Relaxed structures from a DFT study of B on Si's site in SiC (F-43m)

They can include metastable forms and reference structures, such as a clean host or a free molecule. Learned potentials proposed many of the starting structures, and made any amorphous part.

A periodic cell (BC36Si35, charge -1), relaxed in r2SCAN:
72
Lattice="0 -4.3567 8.7134 8.7134 0 4.3567 -4.3567 8.7134 0" pbc="T T T"
B 0.001 0.004 0.001
C 1.012 1.014 1.013
C -1.091 3.265 1.09
Si 2.141 0.006 2.143
Si 0.005 2.142 2.145
Si -2.177 4.358 2.173
Si 2.18 4.354 2.178
Si 0 6.542 2.179
C 1.088 -1.09 3.267
C -1.091 1.086 3.27
C 3.253 1.084 3.253
C 1.082 3.255 3.256
C -1.09 5.447 3.267
C 3.27 5.442 3.265
C 1.091 7.623 3.265
Si 4.354 0 4.348
Si 6.572 2.143 4.349
Si -0.002 -0.007 4.361
Si -2.178 2.178 4.359
Si 2.175 2.176 4.35
Si 0 4.357 4.356
Si 4.365 4.354 4.354
Si -2.183 6.536 4.357
Si 2.216 6.569 4.361
C 3.267 -1.089 5.445
C 1.087 1.09 5.449
C 5.445 1.087 5.441
C 3.268 3.264 5.442
C -3.267 5.448 5.449
C 5.446 5.446 5.445
C 1.101 5.457 5.439
C 3.343 7.698 5.369
C -1.1 3.274 5.457
Si 4.36 -2.178 6.537
Si 2.176 -0.003 6.539
Si 6.57 -0.008 6.499
Si -0.006 2.183 6.539
Si 4.362 2.175 6.531
Si 2.182 4.364 6.531
Si 4.351 6.571 6.498
Si -0.006 -2.212 6.573
Si -2.211 4.352 6.573
C 1.086 -1.086 7.627
C 5.46 -1.086 7.615
C -1.103 1.103 7.63
C 3.268 1.089 7.625
C 1.093 3.27 7.623
C 5.446 3.268 7.622
C -1.086 5.448 7.627
C 3.272 5.459 7.61
C -3.343 3.343 7.699
Si 2.144 -2.211 8.721
Si 6.54 -2.177 8.715
Si -0.008 0.004 8.715
Si 4.36 -0.001 8.715
Si -2.214 2.217 8.708
Si 2.183 2.183 8.718
Si 0.004 4.359 8.722
Si 4.358 4.366 8.711
C 5.462 -3.271 9.814
C 3.26 -1.103 9.798
C 7.628 -1.101 9.818
C 1.089 1.091 9.803
C 5.442 1.098 9.816
C -1.09 3.268 9.803
C 3.27 3.272 9.801
Si 4.359 -2.183 10.891
Si 6.536 0 10.896
Si 4.365 2.215 10.926
Si 2.216 4.364 10.927
C 5.458 -1.105 11.983
C 7.701 -3.344 12.057

A periodic cell (BC72Si71, charge -1), relaxed in r2SCAN:
144
Lattice="-8.7134 -6.535 6.535 -8.7134 -6.535 -6.535 8.7134 -6.535 6.535" pbc="T T T"
B -8.713 -6.534 -6.534
Si -6.571 -6.53 -4.393
C -7.624 -7.625 -3.269
C -5.458 -5.452 -3.281
Si -10.891 -8.71 -2.187
Si -6.537 -8.711 -2.184
Si -8.714 -6.535 -2.184
Si -4.363 -6.535 -2.187
C -11.979 -9.802 -1.092
C -7.624 -9.801 -1.09
C -3.256 -9.815 -1.084
C -9.804 -7.623 -1.089
C -5.443 -7.627 -1.09
C -3.271 -5.446 -1.093
Si -10.892 -10.89 0
Si -6.535 -10.89 0.001
Si -2.143 -10.928 -0.006
Si -8.713 -8.711 0.001
Si -4.351 -8.721 0
Si -0.001 -8.72 0.001
Si -6.532 -6.535 0
Si -2.182 -6.535 -0.001
Si 0 -4.351 0
Si -4.351 -4.349 0
Si -2.143 -2.143 0.004
C 1.021 -12.049 1.02
C -1.022 -1.021 1.021
C -11.979 -11.982 1.088
C -7.626 -11.979 1.092
C -3.267 -11.981 1.088
C -9.802 -9.802 1.091
C -5.447 -9.801 1.092
C -1.09 -9.804 1.09
C -7.622 -7.623 1.089
C -3.271 -7.624 1.092
C 1.09 -7.625 1.088
C -5.443 -5.442 1.089
C -1.091 -5.446 1.088
C -3.256 -3.255 1.083
C 1.089 -3.266 1.09
Si -2.143 -13.076 2.142
Si 0.004 -10.928 2.142
Si -0.006 -2.142 2.142
Si -10.892 -13.072 2.18
Si -6.534 -13.07 2.18
Si -13.077 -10.895 2.175
Si -8.711 -10.883 2.188
Si -4.352 -10.895 2.175
Si -10.89 -8.711 2.184
Si -6.536 -8.71 2.187
Si -2.178 -8.719 2.176
Si 2.177 -8.722 2.175
Si -8.713 -6.535 2.184
Si -4.363 -6.535 2.186
Si 0 -6.535 2.176
Si 2.177 -4.351 2.176
Si -2.178 -4.348 2.175
C -11.98 -14.163 3.268
C -7.625 -14.161 3.268
C -3.256 -14.154 3.255
C -9.802 -11.981 3.268
C -5.447 -11.979 3.269
C -1.09 -11.981 3.266
C -11.984 -9.805 3.265
C -7.627 -9.79 3.281
C -3.271 -9.801 3.269
C 1.085 -9.816 3.254
C -9.802 -7.624 3.268
C -5.458 -7.618 3.28
C -1.09 -7.625 3.266
C 3.265 -7.627 3.266
C -3.267 -5.443 3.266
C 1.088 -5.444 3.267
C -1.086 -3.254 3.254
C 3.27 -3.269 3.27
Si -4.351 -13.071 4.349
Si 2.177 -10.895 4.347
Si 0.001 -8.722 4.347
Si -0.002 -4.347 4.348
Si -10.891 -15.257 4.36
Si -6.536 -15.254 4.359
Si -8.713 -13.071 4.359
Si -10.891 -10.887 4.359
Si -6.536 -10.884 4.36
Si -2.178 -10.895 4.351
Si -8.708 -8.678 4.392
Si -4.365 -8.711 4.359
Si 4.361 -8.711 4.358
Si -6.571 -6.54 4.393
Si -2.18 -6.534 4.355
Si 2.178 -6.535 4.355
Si -4.361 -4.359 4.359
Si 4.364 -4.36 4.359
C -7.625 -16.338 5.446
C -9.804 -14.16 5.447
C -5.443 -14.161 5.443
C -7.623 -11.982 5.447
C -3.271 -11.978 5.446
C 1.091 -11.982 5.445
C -9.802 -9.802 5.445
C -1.089 -9.804 5.444
C 3.266 -9.804 5.442
C -3.266 -7.624 5.446
C 1.087 -7.627 5.442
C 5.447 -7.625 5.445
C -5.447 -5.446 5.446
C -1.088 -5.443 5.443
C 3.266 -5.446 5.446
C -5.458 -9.79 5.452
C -7.692 -7.556 5.514
Si -6.571 -17.462 6.54
Si -4.362 -15.256 6.535
Si -6.531 -13.071 6.535
Si -2.182 -13.07 6.535
Si -4.364 -10.885 6.535
Si -0.001 -10.894 6.534
Si -6.571 -8.678 6.53
Si -2.18 -8.716 6.535
Si 2.178 -8.715 6.534
Si -4.362 -6.536 6.535
Si 0 -6.535 6.535
Si 4.362 -6.536 6.534
C -5.457 -16.351 7.619
C -3.27 -14.163 7.625
C -5.443 -11.981 7.628
C -1.09 -11.982 7.624
C -3.267 -9.804 7.627
C 1.088 -9.804 7.625
C -5.447 -7.625 7.624
C -1.088 -7.628 7.626
C 3.265 -7.624 7.623
Si -4.351 -13.07 8.721
Si -2.178 -10.896 8.722
Si 2.177 -10.894 8.719
Si -4.362 -8.711 8.71
Si -0.002 -8.723 8.722
Si 4.364 -8.71 8.71
C -3.256 -11.987 9.816
C 1.089 -11.98 9.804
C -1.086 -9.816 9.815
C 3.27 -9.801 9.8
Si -2.143 -13.065 10.927
Si -0.006 -10.928 10.928
C -1.021 -12.05 12.05

A periodic cell (BC36Si35, charge -1), relaxed in HSE06:
72
Lattice="0 -4.3567 8.7134 8.7134 0 4.3567 -4.3567 8.7134 0" pbc="T T T"
B 0.001 0.004 0.001
C 1.012 1.014 1.013
C -1.091 3.265 1.09
Si 2.141 0.006 2.143
Si 0.005 2.142 2.145
Si -2.177 4.358 2.173
Si 2.18 4.354 2.178
Si 0 6.542 2.179
C 1.088 -1.09 3.267
C -1.091 1.086 3.27
C 3.253 1.084 3.253
C 1.082 3.255 3.256
C -1.09 5.447 3.267
C 3.27 5.442 3.265
C 1.091 7.623 3.265
Si 4.354 0 4.348
Si 6.572 2.143 4.349
Si -0.002 -0.007 4.361
Si -2.178 2.178 4.359
Si 2.175 2.176 4.35
Si 0 4.357 4.356
Si 4.365 4.354 4.354
Si -2.183 6.536 4.357
Si 2.216 6.569 4.361
C 3.267 -1.089 5.445
C 1.087 1.09 5.449
C 5.445 1.087 5.441
C 3.268 3.264 5.442
C -3.267 5.448 5.449
C 5.446 5.446 5.445
C 1.101 5.457 5.439
C 3.343 7.698 5.369
C -1.1 3.274 5.457
Si 4.36 -2.178 6.537
Si 2.176 -0.003 6.539
Si 6.57 -0.008 6.499
Si -0.006 2.183 6.539
Si 4.362 2.175 6.531
Si 2.182 4.364 6.531
Si 4.351 6.571 6.498
Si -0.006 -2.212 6.573
Si -2.211 4.352 6.573
C 1.086 -1.086 7.627
C 5.46 -1.086 7.615
C -1.103 1.103 7.63
C 3.268 1.089 7.625
C 1.093 3.27 7.623
C 5.446 3.268 7.622
C -1.086 5.448 7.627
C 3.272 5.459 7.61
C -3.343 3.343 7.699
Si 2.144 -2.211 8.721
Si 6.54 -2.177 8.715
Si -0.008 0.004 8.715
Si 4.36 -0.001 8.715
Si -2.214 2.217 8.708
Si 2.183 2.183 8.718
Si 0.004 4.359 8.722
Si 4.358 4.366 8.711
C 5.462 -3.271 9.814
C 3.26 -1.103 9.798
C 7.628 -1.101 9.818
C 1.089 1.091 9.803
C 5.442 1.098 9.816
C -1.09 3.268 9.803
C 3.27 3.272 9.801
Si 4.359 -2.183 10.891
Si 6.536 0 10.896
Si 4.365 2.215 10.926
Si 2.216 4.364 10.927
C 5.458 -1.105 11.983
C 7.701 -3.344 12.057

A periodic cell (BC36Si35, net moment 1 μB), relaxed in HSE06:
72
Lattice="0 -4.3567 8.7134 8.7134 0 4.3567 -4.3567 8.7134 0" pbc="T T T"
C 1.012 1.027 1.013
C -1.091 3.274 1.089
Si 2.14 -0.003 2.142
Si -0.004 2.143 2.147
Si -2.179 4.355 2.175
Si 2.178 4.35 2.176
Si 0 6.537 2.179
C 3.25 1.088 3.25
C 1.083 -1.086 3.263
C -1.093 1.09 3.271
C 1.082 3.259 3.256
C 3.273 5.443 3.267
C -1.091 5.452 3.266
C 1.092 7.629 3.268
Si 4.349 -0.002 4.348
Si 2.172 2.172 4.35
Si -0.003 -0.008 4.362
Si 6.567 2.142 4.356
Si -2.178 2.177 4.36
Si 4.364 4.345 4.355
Si -0.003 4.357 4.356
Si -2.184 6.535 4.356
Si 2.212 6.559 4.357
B 4.356 8.69 4.356
C 3.264 -1.086 5.444
C 1.085 1.092 5.448
C 5.441 1.089 5.44
C 3.266 3.264 5.442
C 5.445 5.447 5.443
C -3.267 5.452 5.446
C 1.102 5.459 5.44
C 3.342 7.703 5.37
C -1.099 3.277 5.459
Si 4.36 -2.178 6.535
Si 2.176 -0.002 6.538
Si 6.565 -0.006 6.501
Si -0.004 2.182 6.539
Si 4.359 2.173 6.532
Si 2.183 4.359 6.531
Si 4.352 6.56 6.5
Si 0 -2.211 6.57
Si -2.207 4.356 6.57
C 1.086 -1.08 7.627
C 5.46 -1.085 7.616
C -1.102 1.107 7.627
C 3.269 1.091 7.626
C 1.096 3.272 7.626
C 5.446 3.27 7.622
C -1.081 5.451 7.629
C 3.271 5.46 7.609
C -3.339 3.349 7.7
Si 2.147 -2.21 8.715
Si 6.543 -2.18 8.714
Si -0.007 0.005 8.715
Si 4.36 -0.003 8.714
Si -2.21 2.205 8.711
Si 2.185 2.18 8.718
Si 0.009 4.357 8.721
Si 4.361 4.363 8.709
C 5.467 -3.268 9.817
C 3.262 -1.1 9.8
C 7.627 -1.098 9.818
C 1.091 1.096 9.804
C 5.445 1.1 9.817
C -1.09 3.274 9.801
C 3.276 3.276 9.804
Si 4.359 -2.187 10.891
Si 6.537 -0.005 10.898
Si 4.364 2.203 10.925
Si 2.218 4.356 10.928
C 5.458 -1.104 11.983
C 7.703 -3.331 12.059

A periodic cell (BC36Si35, charge -1), relaxed in DD-RSH-CAM:
72
Lattice="0 -4.3567 8.7134 8.7134 0 4.3567 -4.3567 8.7134 0" pbc="T T T"
B 0.001 0.004 0.001
C 1.012 1.014 1.013
C -1.091 3.265 1.09
Si 2.141 0.006 2.143
Si 0.005 2.142 2.145
Si -2.177 4.358 2.173
Si 2.18 4.354 2.178
Si 0 6.542 2.179
C 1.088 -1.09 3.267
C -1.091 1.086 3.27
C 3.253 1.084 3.253
C 1.082 3.255 3.256
C -1.09 5.447 3.267
C 3.27 5.442 3.265
C 1.091 7.623 3.265
Si 4.354 0 4.348
Si 6.572 2.143 4.349
Si -0.002 -0.007 4.361
Si -2.178 2.178 4.359
Si 2.175 2.176 4.35
Si 0 4.357 4.356
Si 4.365 4.354 4.354
Si -2.183 6.536 4.357
Si 2.216 6.569 4.361
C 3.267 -1.089 5.445
C 1.087 1.09 5.449
C 5.445 1.087 5.441
C 3.268 3.264 5.442
C -3.267 5.448 5.449
C 5.446 5.446 5.445
C 1.101 5.457 5.439
C 3.343 7.698 5.369
C -1.1 3.274 5.457
Si 4.36 -2.178 6.537
Si 2.176 -0.003 6.539
Si 6.57 -0.008 6.499
Si -0.006 2.183 6.539
Si 4.362 2.175 6.531
Si 2.182 4.364 6.531
Si 4.351 6.571 6.498
Si -0.006 -2.212 6.573
Si -2.211 4.352 6.573
C 1.086 -1.086 7.627
C 5.46 -1.086 7.615
C -1.103 1.103 7.63
C 3.268 1.089 7.625
C 1.093 3.27 7.623
C 5.446 3.268 7.622
C -1.086 5.448 7.627
C 3.272 5.459 7.61
C -3.343 3.343 7.699
Si 2.144 -2.211 8.721
Si 6.54 -2.177 8.715
Si -0.008 0.004 8.715
Si 4.36 -0.001 8.715
Si -2.214 2.217 8.708
Si 2.183 2.183 8.718
Si 0.004 4.359 8.722
Si 4.358 4.366 8.711
C 5.462 -3.271 9.814
C 3.26 -1.103 9.798
C 7.628 -1.101 9.818
C 1.089 1.091 9.803
C 5.442 1.098 9.816
C -1.09 3.268 9.803
C 3.27 3.272 9.801
Si 4.359 -2.183 10.891
Si 6.536 0 10.896
Si 4.365 2.215 10.926
Si 2.216 4.364 10.927
C 5.458 -1.105 11.983
C 7.701 -3.344 12.057

A periodic cell (BC36Si35, net moment 1 μB), relaxed in DD-RSH-CAM:
72
Lattice="0 -4.3567 8.7134 8.7134 0 4.3567 -4.3567 8.7134 0" pbc="T T T"
C 1.012 1.027 1.013
C -1.091 3.274 1.089
Si 2.141 -0.003 2.142
Si -0.003 2.143 2.147
Si -2.179 4.355 2.175
Si 2.178 4.351 2.176
Si 0 6.537 2.179
C 3.25 1.088 3.25
C 1.083 -1.086 3.263
C -1.093 1.09 3.271
C 1.082 3.259 3.257
C 3.273 5.443 3.267
C -1.091 5.452 3.266
C 1.092 7.629 3.268
Si 4.35 -0.003 4.348
Si -0.003 -0.008 4.361
Si 6.566 2.143 4.355
Si -2.178 2.177 4.36
Si 2.172 2.172 4.35
Si 4.364 4.345 4.356
Si -0.003 4.357 4.356
Si -2.184 6.534 4.356
Si 2.211 6.558 4.358
B 4.356 8.69 4.356
C 3.264 -1.086 5.444
C 1.085 1.092 5.448
C 5.441 1.09 5.44
C 3.266 3.264 5.442
C 5.445 5.448 5.443
C -3.267 5.452 5.446
C 1.102 5.458 5.441
C 3.342 7.703 5.37
C -1.099 3.276 5.459
Si 2.176 -0.002 6.537
Si 6.564 -0.006 6.502
Si -0.004 2.182 6.538
Si 4.359 2.174 6.532
Si 2.182 4.359 6.531
Si 0.003 6.535 6.535
Si 4.352 6.56 6.5
Si 0 -2.211 6.57
Si -2.207 4.355 6.57
C 1.086 -1.08 7.627
C 5.46 -1.085 7.616
C -1.102 1.107 7.627
C 3.269 1.091 7.626
C 1.095 3.272 7.626
C 5.446 3.27 7.622
C -1.082 5.451 7.629
C 3.271 5.46 7.61
C -3.339 3.349 7.7
Si 2.147 -2.21 8.715
Si 6.542 -2.18 8.714
Si -0.007 0.004 8.715
Si 4.36 -0.003 8.713
Si -2.21 2.205 8.711
Si 2.185 2.18 8.718
Si 0.009 4.356 8.721
Si 4.361 4.363 8.71
C 5.466 -3.267 9.817
C 3.262 -1.099 9.8
C 7.627 -1.098 9.818
C 1.091 1.096 9.804
C 5.445 1.1 9.817
C -1.09 3.274 9.802
C 3.275 3.276 9.804
Si 4.359 -2.187 10.891
Si 6.537 -0.005 10.897
Si 4.364 2.203 10.924
Si 2.217 4.356 10.927
C 5.458 -1.103 11.982
C 7.702 -3.33 12.059
